Relaxed structures from a DFT study of interstitial Au in TiO2 (P42/mnm)

They can include metastable forms and reference structures, such as a clean host or a free molecule. Learned potentials proposed many of the starting structures, and made any amorphous part.

A periodic cell (AuO128Ti64, charge +1), relaxed in r2SCAN:
193
Lattice="-9.1927 -9.1927 0 9.1927 -9.1927 0 0 -9.1927 11.8124" pbc="T T T"
O 3.123 -15.121 0.008
O 1.416 -12.398 0.004
Ti -4.479 -11.056 0.012
O 7.787 -10.589 -0.001
O -6.214 -10.53 0.011
Ti 4.598 -9.175 0.005
Ti 9.157 -9.198 0.001
O 1.434 -7.78 0.004
O -1.406 -5.933 0.014
Ti 4.623 -4.771 0.003
Ti -0.041 -4.614 0.006
O 1.376 -3.233 -0.001
Au -4.679 -8.16 0.458
O -5.372 -12.708 1.361
Ti -2.337 -6.984 1.448
O -0.927 -17.477 1.458
Ti -2.289 -16.087 1.476
Ti 2.178 -16.068 1.477
O -3.704 -14.681 1.5
O 0.859 -14.684 1.498
O -0.85 -12.894 1.479
O 3.714 -12.876 1.482
Ti -7.082 -11.528 1.539
Ti -2.062 -11.483 1.549
Ti 2.311 -11.473 1.473
Ti 6.873 -11.496 1.475
O -8.347 -10.091 1.513
O 0.922 -10.08 1.473
O 5.493 -10.081 1.471
O -0.846 -8.272 1.5
O 3.704 -8.266 1.477
Ti 2.303 -6.878 1.506
O -3.713 -5.538 1.455
O 0.887 -5.509 1.473
O -0.897 -3.679 1.489
O -3.707 -10.372 1.553
O -6.036 -8.455 1.874
O -3.191 -16.973 2.945
O 3.181 -15.184 2.94
Ti 4.594 -13.838 2.935
O 1.406 -12.381 2.948
O 5.991 -12.399 2.945
O 7.766 -10.573 2.95
Ti -4.656 -9.198 2.944
O -1.419 -6.016 2.934
O 3.193 -5.925 2.929
Ti -0.058 -4.66 2.947
Ti -0.052 -18.328 2.995
O 1.203 -16.855 3.048
O -1.392 -15.175 2.959
Ti 0.009 -13.78 3.021
Ti -4.575 -13.679 2.968
O -7.812 -12.435 2.983
O -3.111 -12.435 2.983
O -6.003 -10.686 2.975
O -1.357 -10.563 2.997
O 3.204 -10.58 2.954
Ti 0.074 -9.173 2.96
Ti 4.595 -9.177 2.962
O -3.188 -7.862 2.989
O 1.436 -7.781 2.959
O 0.902 -19.26 4.412
Ti 2.288 -16.095 4.426
Ti -2.304 -16.048 4.419
O -3.706 -14.671 4.409
O 5.496 -14.694 4.424
O -5.481 -12.878 4.443
O -0.885 -12.865 4.445
O 3.704 -12.886 4.424
O 8.278 -12.892 4.414
Ti 2.31 -11.514 4.421
Ti 6.891 -11.476 4.395
O -3.728 -10.114 4.445
O 0.921 -10.081 4.438
O 5.495 -10.082 4.429
O -0.874 -8.276 4.427
O 3.71 -8.264 4.423
Ti -2.28 -6.904 4.433
Ti 2.336 -6.85 4.437
O 0.888 -5.505 4.428
O -0.951 -17.501 4.47
O 3.678 -17.491 4.451
O 0.924 -14.632 4.462
Ti -6.886 -11.458 4.454
Ti -2.342 -11.472 4.479
Ti -0.005 -22.948 5.882
O 1.399 -21.585 5.917
O -1.379 -19.79 5.892
O 3.193 -19.775 5.914
Ti -4.582 -18.377 5.923
Ti 0.021 -18.382 5.92
Ti 4.604 -18.376 5.917
O -3.21 -16.968 5.899
O 1.406 -16.96 5.92
O 5.989 -16.98 5.906
O -5.986 -15.17 5.91
O -1.399 -15.171 5.899
O 3.212 -15.161 5.899
O 7.779 -15.177 5.905
Ti -4.58 -13.794 5.918
Ti 0.001 -13.755 5.93
Ti 4.608 -13.776 5.885
O -3.183 -12.396 5.922
O 1.411 -12.363 5.915
O 6 -12.387 5.895
O -1.399 -10.573 5.916
O 3.205 -10.57 5.895
Ti 0.006 -9.183 5.892
O 1.414 -7.783 5.89
Ti -2.32 -20.655 7.327
O -0.889 -22.071 7.375
Ti 2.308 -20.691 7.393
O -3.69 -19.287 7.363
O 0.927 -19.275 7.37
O -5.492 -17.48 7.389
O -0.877 -17.475 7.374
O 3.711 -17.456 7.389
Ti -6.891 -16.1 7.373
Ti -2.3 -16.119 7.353
Ti 6.877 -16.058 7.377
Ti 2.344 -16.026 7.364
O -8.302 -14.689 7.356
O -3.701 -14.7 7.388
O 0.916 -14.67 7.377
O 5.487 -14.655 7.405
O -5.475 -12.873 7.375
O -0.885 -12.856 7.395
O 3.723 -12.845 7.381
Ti -2.291 -11.472 7.411
Ti 2.331 -11.422 7.362
O -3.703 -10.088 7.391
O 0.894 -10.074 7.39
O -0.914 -8.278 7.364
Ti 0.024 -22.998 8.798
O -1.361 -19.74 8.822
O -7.848 -16.953 8.833
O 1.455 -16.971 8.835
O -1.371 -15.157 8.786
O -6.043 -15.126 8.826
Ti 4.631 -13.678 8.845
O 1.42 -12.414 8.837
Ti -0.04 -9.156 8.827
O -3.124 -21.589 8.85
O 1.411 -21.584 8.858
O 3.201 -19.773 8.864
Ti 4.593 -18.372 8.866
Ti -4.607 -18.348 8.922
Ti 0.067 -18.337 8.853
O -3.145 -17.011 8.861
O 5.997 -16.974 8.858
O 7.794 -15.176 8.857
O 3.196 -15.105 8.886
Ti -4.608 -13.804 8.854
Ti 0.003 -13.789 8.857
O -3.195 -12.394 8.862
O -1.416 -10.567 8.863
O 3.168 -10.573 8.872
O -5.555 -17.378 10.134
O 0.882 -23.873 10.317
O -0.852 -22.075 10.331
O 3.71 -22.068 10.329
Ti -2.077 -20.668 10.257
Ti 2.294 -20.667 10.337
O -3.716 -19.461 10.339
O 0.914 -19.285 10.333
O 5.496 -19.271 10.341
O 3.702 -17.458 10.338
O 8.272 -17.477 10.343
O -0.766 -17.41 10.29
Ti -6.92 -16.093 10.304
Ti 2.3 -16.066 10.297
Ti 6.908 -16.086 10.324
Ti -2.225 -15.994 10.279
O -3.712 -14.721 10.341
O 0.884 -14.702 10.334
O 5.489 -14.675 10.307
O -0.893 -12.871 10.32
Ti -2.317 -11.497 10.342
Ti 2.151 -11.498 10.292
O 0.846 -10.095 10.316
O 3.828 -12.675 10.454
O -2.824 -17.097 11.66
O 1.358 -26.169 11.784
O -1.406 -24.355 11.808
Ti 0.047 -23.015 11.795
Ti 4.548 -22.96 11.806
O -3.114 -21.596 11.804
O -1.352 -19.753 11.811
O 3.203 -19.772 11.81
Ti 0.039 -18.309 11.802
O 5.983 -16.953 11.811
O 3.191 -15.149 11.809
O -3.201 -12.396 11.808

A periodic cell (AuO128Ti64, charge +2, atomic moments summing to 0.9 μB), relaxed in r2SCAN:
193
Lattice="-9.1927 -9.1927 0 9.1927 -9.1927 0 0 -9.1927 11.8124" pbc="T T T"
O -1.405 -15.171 0.002
O 3.161 -15.164 0.004
Ti 0.007 -13.805 0.002
O -3.103 -12.442 0
O 1.404 -12.41 0.003
Ti -4.478 -11.133 0.004
O -1.354 -10.597 0.001
O 3.194 -10.591 0.002
O -6.218 -10.534 0.001
Ti 0.052 -9.165 0.004
Ti 4.594 -9.188 0.001
Ti 9.173 -9.21 0
Au -5.122 -8.425 0.003
O -7.775 -7.825 -0.001
O -3.113 -7.791 0.003
O 1.423 -7.799 0
O 5.99 -7.78 0.002
O -1.401 -5.996 0.001
O 3.184 -5.974 0.001
Ti 4.631 -4.813 0.007
Ti -4.606 -4.617 0.001
Ti -0.04 -4.648 0.002
O 1.382 -3.258 0.001
O -3.189 -3.224 0.002
O -1.398 -1.407 0.001
O -5.36 -12.702 1.349
O -0.899 -17.484 1.463
Ti -2.274 -16.114 1.487
Ti 2.224 -16.031 1.525
O -3.704 -14.703 1.51
O 0.876 -14.698 1.485
O -0.85 -12.906 1.495
O 3.71 -12.889 1.472
Ti -7.068 -11.545 1.55
Ti 2.316 -11.504 1.477
Ti 6.884 -11.505 1.472
O -3.714 -10.327 1.496
O -8.332 -10.11 1.505
O 0.91 -10.103 1.487
O 5.496 -10.097 1.465
O -0.86 -8.29 1.479
O 3.702 -8.279 1.474
Ti -2.292 -6.939 1.481
Ti 2.296 -6.893 1.507
O -3.726 -5.548 1.488
O 0.88 -5.527 1.476
O -0.898 -3.701 1.481
Ti -2.063 -11.495 1.558
O -5.595 -8.186 1.925
O -3.184 -16.993 2.95
Ti 4.595 -13.813 2.946
O 5.998 -12.406 2.945
O -6.014 -10.636 2.95
O 3.2 -10.596 2.95
O 7.783 -10.586 2.944
Ti 4.6 -9.196 2.938
O 3.188 -5.934 2.924
Ti -0.054 -4.65 2.944
Ti -0.023 -18.361 2.994
O 1.321 -16.94 2.994
O -1.388 -15.192 2.957
O 3.125 -15.112 2.998
Ti 0.034 -13.827 3.039
Ti -4.557 -13.697 2.976
O -7.797 -12.445 2.986
O -3.122 -12.424 2.975
O 1.413 -12.414 2.955
O -1.37 -10.569 3
Ti -4.548 -9.271 2.989
Ti 0.063 -9.172 2.961
O -3.145 -7.89 2.953
O 1.427 -7.791 2.959
O -1.418 -6.002 2.969
O 0.904 -19.28 4.422
Ti -2.299 -16.071 4.431
Ti 2.332 -16.137 4.45
O -3.702 -14.678 4.407
O 5.48 -14.722 4.422
O -5.471 -12.872 4.437
O -0.881 -12.892 4.442
O 3.719 -12.879 4.446
O 8.292 -12.893 4.413
Ti 2.309 -11.522 4.419
Ti 6.906 -11.484 4.394
O 0.914 -10.096 4.429
O 5.497 -10.104 4.409
O -0.878 -8.29 4.434
O 3.71 -8.278 4.406
Ti -2.297 -6.927 4.448
Ti 2.34 -6.852 4.428
O 0.895 -5.514 4.422
O -0.915 -17.494 4.453
O 3.704 -17.512 4.471
O 0.892 -14.699 4.474
Ti -6.866 -11.461 4.463
Ti -2.295 -11.51 4.497
O -3.695 -10.134 4.496
O -1.383 -19.796 5.889
O 3.193 -19.782 5.923
Ti 0.017 -18.392 5.927
Ti 4.601 -18.384 5.947
O -3.202 -16.992 5.897
O 1.413 -16.987 5.931
O 5.989 -16.991 5.919
O -5.985 -15.181 5.903
O -1.414 -15.188 5.917
O 3.206 -15.181 5.912
O 7.778 -15.188 5.9
Ti -4.575 -13.798 5.929
Ti 0.004 -13.79 5.946
Ti 4.613 -13.796 5.89
O -7.787 -12.398 5.906
O -3.174 -12.417 5.928
O 1.403 -12.396 5.91
O 6.016 -12.418 5.886
O -1.382 -10.602 5.926
O 3.193 -10.588 5.894
Ti 0.02 -9.189 5.89
Ti 4.607 -9.191 5.87
O 1.413 -7.793 5.882
Ti 0.014 -4.594 5.868
Ti -2.305 -20.707 7.318
O -3.694 -19.326 7.32
O -5.49 -17.513 7.343
O -8.302 -14.701 7.343
O -0.881 -22.085 7.37
Ti 2.299 -20.705 7.402
O 0.913 -19.29 7.387
O -0.878 -17.484 7.379
O 3.706 -17.472 7.409
Ti -6.861 -16.136 7.361
Ti -2.31 -16.122 7.378
Ti 6.881 -16.066 7.387
Ti 2.332 -16.048 7.38
O -3.713 -14.723 7.395
O 0.893 -14.706 7.391
O 5.489 -14.676 7.41
O -5.473 -12.879 7.371
O -0.902 -12.892 7.402
O 3.72 -12.87 7.379
Ti -2.289 -11.485 7.421
Ti 2.316 -11.455 7.351
O -3.697 -10.104 7.407
O 0.902 -10.085 7.394
O -0.915 -8.297 7.361
Ti 0.027 -23.015 8.774
O -3.122 -21.616 8.84
O -1.37 -19.763 8.813
Ti -4.57 -18.476 8.828
O -7.871 -16.941 8.822
O -1.417 -15.196 8.847
O -6.071 -15.111 8.815
Ti 4.617 -13.699 8.849
O 1.395 -12.444 8.829
Ti -0.041 -9.169 8.821
O 1.413 -21.608 8.861
O 3.2 -19.791 8.868
Ti 0.045 -18.354 8.86
Ti 4.596 -18.392 8.879
O -3.144 -17.082 8.862
O 1.424 -16.983 8.855
O 6.007 -16.992 8.867
O 7.802 -15.191 8.86
O 3.188 -15.125 8.889
Ti -4.615 -13.804 8.868
Ti -0.056 -13.844 8.868
O -3.196 -12.407 8.87
O -1.41 -10.585 8.87
O 3.179 -10.632 8.865
O -5.587 -17.367 9.892
O 0.876 -23.888 10.33
O -0.851 -22.098 10.322
O 3.71 -22.084 10.346
Ti -2.07 -20.692 10.251
Ti 2.303 -20.69 10.344
O -3.717 -19.519 10.322
O 0.91 -19.297 10.328
O 5.496 -19.29 10.35
O -0.862 -17.483 10.336
O 3.7 -17.471 10.341
Ti -2.308 -16.128 10.335
Ti 2.289 -16.086 10.307
Ti 6.913 -16.106 10.332
Ti -6.986 -16.038 10.282
O -3.728 -14.741 10.329
O 0.88 -14.718 10.337
O 5.489 -14.699 10.308
O -0.899 -12.893 10.333
Ti 2.116 -11.552 10.275
Ti -2.313 -11.513 10.347
O 0.859 -10.11 10.309
O 8.293 -17.482 10.354
O 3.83 -12.702 10.46

A periodic cell (AuO128Ti64, charge +4, atomic moments summing to 0.9 μB), relaxed in r2SCAN:
193
Lattice="-9.1927 -9.1927 0 9.1927 -9.1927 0 0 -9.1927 11.8124" pbc="T T T"
O 3.205 -15.19 0.021
Ti -4.642 -13.755 0.024
O 1.393 -12.383 0.004
O -1.395 -10.6 0.005
Ti 4.636 -9.221 0.027
O -7.787 -7.8 -0.001
O -3.204 -7.799 0.022
O 5.992 -7.788 -0.001
O 3.195 -5.996 0.003
Ti -0.016 -4.576 0.05
O 1.383 -3.187 0.002
O -1.385 -1.404 0.011
Ti -9.173 -9.221 0.057
Ti -2.299 -16.077 1.445
Ti -2.298 -11.488 1.427
Ti 2.306 -11.485 1.435
Ti 2.289 -6.915 1.444
O -0.897 -17.486 1.474
Ti 2.297 -16.099 1.508
O -3.703 -14.674 1.466
O 0.896 -14.689 1.48
O -5.496 -12.872 1.486
O -0.91 -12.894 1.469
O 3.694 -12.883 1.468
Ti -6.896 -11.495 1.527
Ti 6.885 -11.499 1.52
O -8.284 -10.089 1.485
O -3.698 -10.111 1.469
O 0.908 -10.089 1.472
O 5.497 -10.1 1.487
O -5.491 -8.309 1.488
O -0.896 -8.297 1.482
O 3.692 -8.302 1.47
Ti -2.29 -6.876 1.511
O -3.693 -5.488 1.484
O 0.894 -5.493 1.473
O -0.909 -3.701 1.482
O -3.207 -16.985 2.934
Ti -0.023 -13.764 2.897
Ti 4.556 -13.763 2.928
O -7.799 -12.382 2.95
O 1.382 -12.386 2.943
Ti -4.552 -9.228 2.931
Ti 0.016 -9.215 2.905
O 3.203 -5.991 2.933
Ti -0.023 -18.385 2.985
O 1.399 -16.996 2.959
O -1.407 -15.183 2.956
O 3.2 -15.195 2.955
Ti -4.584 -13.809 2.964
O -3.175 -12.398 2.978
O 5.983 -12.387 2.961
O -5.979 -10.599 2.962
O -1.384 -10.604 2.953
O 3.186 -10.591 2.959
O 7.798 -10.6 2.95
Ti 4.573 -9.193 2.964
O -3.197 -7.794 2.952
O 1.399 -7.793 2.963
O -1.395 -5.995 2.965
Ti 0.001 -4.601 2.981
O 0.895 -19.288 4.435
O -0.916 -17.497 4.428
O 3.7 -17.495 4.411
Ti -2.32 -16.102 4.367
Ti 2.316 -16.124 4.429
O -3.697 -14.698 4.433
O 0.912 -14.713 4.394
O 5.497 -14.688 4.411
O -5.511 -12.909 4.421
O 3.671 -12.909 4.44
O 8.295 -12.889 4.433
Ti -2.274 -11.524 4.368
Ti 2.248 -11.482 4.376
O 5.511 -10.07 4.421
O -0.926 -8.293 4.407
O 3.696 -8.277 4.432
Ti -2.329 -6.875 4.438
Ti 2.315 -6.86 4.373
O 0.915 -5.482 4.428
O -0.876 -12.9 4.472
Ti -6.895 -11.49 4.453
Ti 6.882 -11.485 4.451
O -3.64 -10.074 4.458
O 0.882 -10.086 4.472
Ti 0.007 -13.992 5.825
O -3.262 -12.374 5.847
O 3.267 -10.595 5.827
Ti 0.017 -8.978 5.838
Ti 0 -22.971 5.912
O 1.405 -21.582 5.916
O -1.405 -19.787 5.916
Ti -0.005 -18.391 5.916
Ti -4.568 -18.333 5.896
Ti 4.561 -18.341 5.869
O -3.205 -16.982 5.908
O 1.391 -16.985 5.901
O 5.985 -16.979 5.911
O -5.987 -15.188 5.914
O -1.381 -15.249 5.889
O 3.204 -15.194 5.905
Ti -4.646 -13.817 5.902
Ti 4.613 -13.841 5.856
O 5.994 -12.4 5.898
O -5.991 -10.581 5.899
O 1.386 -7.729 5.89
O -1.391 -6.004 5.901
O 1.439 -12.401 5.959
O -1.327 -10.655 6.071
O -0.904 -22.087 7.384
Ti -2.307 -20.697 7.376
Ti 2.305 -20.671 7.39
O -3.724 -19.303 7.382
O 0.902 -19.281 7.383
O -5.52 -17.495 7.382
O -0.912 -17.493 7.384
O 3.688 -17.475 7.383
Ti -6.872 -16.058 7.393
Ti -2.323 -16.118 7.374
Ti 2.312 -16.113 7.385
Ti 6.878 -16.064 7.382
O -8.283 -14.683 7.383
O -3.674 -14.68 7.385
O 0.9 -14.697 7.384
O 5.503 -14.7 7.384
O -1.116 -13.095 7.386
O -5.47 -12.872 7.386
O 3.77 -12.903 7.383
Ti -2.711 -11.548 7.404
Au -0.003 -11.493 7.384
Ti 2.71 -11.434 7.363
O -3.772 -10.08 7.384
O 1.113 -9.889 7.381
O -0.901 -8.287 7.383
O 1.326 -12.328 8.697
O -1.441 -10.581 8.809
Ti 0.003 -22.978 8.851
O -3.203 -21.594 8.868
O 1.403 -21.581 8.851
O -1.406 -19.786 8.851
O 3.197 -19.775 8.869
Ti -4.548 -18.359 8.866
Ti -0.003 -18.398 8.855
Ti 4.577 -18.337 8.912
O -3.207 -16.986 8.854
O 1.389 -16.979 8.866
O 5.987 -16.982 8.862
O -7.813 -16.927 8.878
O -1.387 -15.255 8.877
O -5.989 -15.193 8.859
O 3.205 -15.197 8.855
O 7.8 -15.19 8.866
Ti -0.018 -14.006 8.928
Ti -4.627 -13.842 8.871
Ti 4.629 -13.835 8.899
O -3.269 -12.388 8.94
O 3.261 -10.609 8.92
Ti -0.01 -8.99 8.941
O 0.914 -23.871 10.338
O -0.896 -22.079 10.333
O 3.679 -22.105 10.346
Ti -2.299 -20.686 10.313
Ti 2.308 -20.691 10.316
O -3.682 -19.266 10.345
O 0.896 -19.287 10.334
O 5.52 -19.266 10.327
O -5.497 -17.478 10.334
O -0.918 -17.502 10.339
Ti 2.328 -16.108 10.329
Ti 6.875 -16.051 10.337
O -3.697 -14.706 10.335
O -0.884 -12.897 10.295
O 3.639 -12.909 10.308
O 0.874 -10.083 10.295
O 3.694 -17.488 10.356
O 8.279 -17.461 10.373
Ti -6.875 -16.074 10.4
Ti -2.317 -16.122 10.395
O 0.924 -14.69 10.359
O 5.491 -14.681 10.356
Ti -2.249 -11.505 10.39
Ti 2.272 -11.458 10.398
O -1.401 -24.372 11.807
Ti 0.021 -22.983 11.782
O -3.215 -21.576 11.804
O -6.019 -19.778 11.789
O 3.208 -19.789 11.806
Ti -4.61 -18.367 11.804
Ti -0.003 -18.382 11.786
O 1.393 -16.988 11.802
O -1.401 -15.19 11.804
Ti -4.576 -13.79 11.804
O -3.188 -12.392 11.807

A periodic cell (AuO128Ti64, charge +5), relaxed in r2SCAN:
193
Lattice="-9.1927 -9.1927 0 9.1927 -9.1927 0 0 -9.1927 11.8124" pbc="T T T"
Ti -4.603 -13.741 0.048
O 5.985 -12.389 0.001
O 1.39 -12.316 0.014
O -1.389 -10.594 0.01
O 3.208 -10.59 0
Ti -4.576 -9.242 0.043
Ti 4.567 -9.243 0.011
O -3.21 -7.799 0.006
O 3.211 -5.989 0.006
Ti -4.549 -4.56 0.012
O 1.391 -3.194 0.01
O -1.389 -1.47 0.015
Ti 0.016 -13.543 0.079
O 5.929 -7.784 0.079
O -5.929 -6.003 0.078
Ti -0.013 -0.246 0.079
O -0.882 -17.512 1.438
O -3.628 -14.668 1.447
O 0.883 -14.661 1.437
O -5.564 -8.31 1.446
Ti -2.308 -6.897 1.444
Ti 2.319 -6.898 1.442
O -5.489 -12.901 1.496
O -0.939 -12.887 1.503
O 3.695 -12.875 1.478
Ti -6.853 -11.525 1.469
Ti -2.333 -11.456 1.471
Ti 2.317 -11.469 1.546
Ti 6.883 -11.52 1.546
O -8.254 -10.095 1.505
O -3.703 -10.081 1.495
O 0.918 -10.076 1.477
O 5.498 -10.106 1.478
O -0.898 -8.289 1.472
O 3.683 -8.316 1.488
O -3.681 -5.471 1.488
O 0.898 -5.499 1.472
O -0.917 -3.712 1.478
Ti -2.26 -16.151 1.569
Ti 2.27 -16.027 1.568
O -3.177 -16.995 2.941
O 3.179 -15.177 2.941
Ti 4.589 -13.761 2.948
O -7.797 -12.394 2.941
O 1.398 -12.388 2.948
O -1.396 -10.587 2.941
O 7.795 -10.592 2.948
Ti 0.013 -9.196 2.919
Ti 4.601 -9.215 2.947
O -3.218 -7.785 2.94
O 3.216 -6.002 2.942
Ti -0.003 -4.594 2.919
Ti -0.004 -18.366 3.012
O 1.38 -16.968 2.959
O -1.378 -15.206 2.959
Ti -4.544 -13.829 2.976
Ti 0.011 -13.812 3.01
O -3.201 -12.383 2.955
O 5.986 -12.386 2.977
O -5.992 -10.598 2.955
O 3.207 -10.593 2.976
Ti -4.651 -9.153 2.975
O 1.392 -7.784 2.952
O -1.392 -6.004 2.953
O 0.899 -19.283 4.429
O -0.908 -17.491 4.436
O 3.692 -17.471 4.437
O -3.692 -14.702 4.44
O 0.909 -14.681 4.437
O 5.5 -14.701 4.421
O -5.495 -12.905 4.415
O -0.9 -12.89 4.428
O 3.699 -12.905 4.444
O 8.293 -12.89 4.43
Ti -6.901 -11.513 4.388
Ti -2.292 -11.469 4.388
O -3.699 -10.075 4.414
O 0.899 -10.089 4.432
O 5.494 -10.075 4.443
O -0.91 -8.299 4.421
O 3.692 -8.278 4.419
Ti -2.292 -6.893 4.361
Ti 2.289 -6.895 4.361
O 0.908 -5.489 4.423
Ti -2.289 -16.085 4.497
Ti 2.291 -16.087 4.497
Ti 2.292 -11.511 4.471
Ti 6.9 -11.466 4.47
Ti -0.012 -9.168 5.849
Ti 0.003 -4.613 5.847
O 1.397 -21.58 5.91
O -1.397 -19.779 5.918
Ti 0.003 -18.387 5.939
O -3.217 -16.978 5.917
O 1.392 -16.976 5.906
O -6.016 -15.178 5.917
O -1.392 -15.196 5.906
O 3.217 -15.195 5.919
Ti -4.601 -13.764 5.91
Ti -0.013 -13.784 5.939
Ti 4.651 -13.826 5.884
O -3.208 -12.386 5.883
O 1.396 -12.393 5.917
O 5.992 -12.381 5.904
O -5.986 -10.593 5.882
O -1.399 -10.591 5.911
O 3.2 -10.597 5.904
Ti -4.59 -9.219 5.91
Ti 4.544 -9.151 5.882
O -3.179 -7.803 5.917
O 1.377 -7.774 5.899
O -1.38 -6.012 5.9
Ti 2.309 -20.653 7.312
Ti 6.921 -16.145 7.29
Ti -6.934 -16.02 7.29
Ti -2.318 -11.51 7.313
O -0.939 -22.078 7.354
Ti -2.341 -20.647 7.39
O -3.704 -19.271 7.362
O 0.917 -19.268 7.381
O -5.565 -17.504 7.411
O -0.898 -17.481 7.386
O 3.681 -17.508 7.37
Ti -2.319 -16.083 7.417
Ti 2.307 -16.083 7.415
O -8.311 -14.661 7.421
O -3.683 -14.664 7.37
O 0.897 -14.691 7.386
O 5.563 -14.669 7.413
O -5.499 -12.874 7.38
O -0.918 -12.903 7.381
O 3.703 -12.899 7.363
Ti 2.332 -11.524 7.388
O -3.696 -10.105 7.381
O 0.937 -10.093 7.356
O -0.884 -8.319 7.421
Ti 0.012 -22.734 8.78
O 1.389 -21.509 8.844
O -1.391 -19.786 8.849
Ti -4.591 -18.43 8.81
Ti 4.548 -18.418 8.847
O 5.929 -16.977 8.781
O -5.929 -15.196 8.779
Ti -4.567 -13.738 8.847
Ti 4.575 -13.738 8.816
O 1.389 -12.385 8.849
O -1.391 -10.663 8.845
Ti -0.017 -9.436 8.78
O -3.212 -21.563 8.864
O 3.207 -19.783 8.858
Ti 0 -18.367 8.867
O -3.211 -16.991 8.853
O 1.407 -16.983 8.871
O -1.409 -15.189 8.87
O 3.21 -15.18 8.853
Ti -0.006 -13.798 8.868
O -3.209 -12.389 8.859
O 3.211 -10.609 8.864
O -7.898 -16.898 9.029
O 7.896 -15.273 9.028
Au 0 -25.28 10.335
O 1.113 -23.677 10.334
O -0.904 -22.069 10.335
O 3.671 -22.09 10.335
Ti -2.313 -20.638 10.334
Ti 2.341 -20.632 10.335
O -3.689 -19.281 10.335
O 0.912 -19.274 10.335
O 5.521 -19.275 10.335
O 8.079 -17.688 10.337
O -5.452 -17.505 10.336
O -0.909 -17.49 10.336
O 3.735 -17.463 10.336
Ti 6.457 -16.168 10.337
Ti -2.31 -16.098 10.335
Ti 2.309 -16.073 10.336
Ti -6.458 -16.004 10.334
O -3.735 -14.708 10.335
O 0.908 -14.683 10.335
O 5.451 -14.666 10.335
O -0.913 -12.898 10.337
O 3.688 -12.891 10.336
Ti -2.342 -11.54 10.336
Ti 2.312 -11.534 10.337
O 0.904 -10.103 10.336
O 1.296 -26.091 11.643
O -1.296 -24.467 11.643
O -3.211 -21.563 11.806
O -5.982 -19.802 11.807
Ti 0.005 -18.374 11.802
O 1.408 -16.983 11.801
O -1.407 -15.189 11.801
Ti -0.001 -13.805 11.804

A periodic cell (AuO52Ti26, charge +3), relaxed in r2SCAN:
79
Lattice="9.1927 0 -2.9531 0 4.5963 -8.8593 4.5963 9.1927 0" pbc="T T T"
O 10.106 8.448 -10.376
Ti 11.529 11.28 -10.43
Ti 6.939 7.079 -10.342
O 8.223 10.116 -10.317
O 10.251 12.93 -10.346
O 8.045 5.358 -10.206
Ti 6.476 4.494 -8.888
Ti 9.398 4.561 -8.867
Au 3.559 5.241 -8.857
O 5.938 6.234 -8.858
O 3.307 7.385 -8.876
O 7.87 7.821 -8.86
Ti 4.749 9.251 -8.895
O 5.981 10.624 -8.86
O 10.576 10.628 -8.861
O 12.429 12.327 -8.877
O 7.807 12.449 -8.857
O 1.103 6.142 -8.824
O 10.408 6.139 -8.825
Ti 9.189 9.292 -8.819
O 8.068 5.372 -7.494
O 0.937 3.774 -7.422
O 5.668 3.76 -7.382
Ti 11.479 6.893 -7.352
O 5.536 8.34 -7.37
O 10.108 8.376 -7.375
O 3.645 9.969 -7.437
O 12.857 10.037 -7.389
O 8.261 10.106 -7.387
Ti 6.927 11.514 -7.364
Ti 6.957 7.032 -7.321
Ti 2.095 7.051 -7.33
Ti 11.519 11.309 -7.305
O 3.425 5.504 -6.957
Ti 9.071 4.595 -5.961
O 3.244 3.129 -5.895
O 7.819 3.141 -5.893
Ti 4.652 4.58 -5.923
O 5.964 6.046 -5.931
O 10.513 6.042 -5.933
O 3.143 7.84 -5.894
O 7.827 7.791 -5.879
Ti 4.578 9.12 -5.899
Ti 9.195 9.144 -5.885
O 5.931 10.649 -5.931
O 10.526 10.637 -5.879
Ti 2.329 2.197 -4.473
O 8.192 5.481 -4.469
Ti 11.478 6.89 -4.458
O 10.126 8.324 -4.453
Ti 6.804 2.316 -4.397
O 5.488 3.737 -4.378
O 0.908 3.757 -4.418
O 10.054 3.816 -4.446
O 3.665 5.509 -4.431
Ti 6.78 6.858 -4.384
O 5.499 8.324 -4.434
O 12.782 10.035 -4.448
O 8.272 10.067 -4.434
O 1.227 1.484 -3.004
O 3.102 3.239 -2.974
O 7.838 3.192 -2.972
Ti 4.44 4.601 -2.968
Ti 9.06 4.733 -2.969
O 10.495 6.045 -2.99
O 7.839 7.718 -2.972
O 12.411 7.709 -2.962
Ti 9.05 0.061 -2.937
O 5.978 1.447 -2.925
O 5.91 6.072 -2.92
O 3.21 7.75 -2.949
Ti 4.589 9.18 -2.904
Ti 9.251 9.178 -2.939
O 3.427 0.901 -1.898
Ti 2.053 2.415 -1.574
O 5.521 3.759 -1.519
Ti 6.895 6.994 -1.506
O 3.612 5.411 -1.417
O 5.499 8.38 -1.439
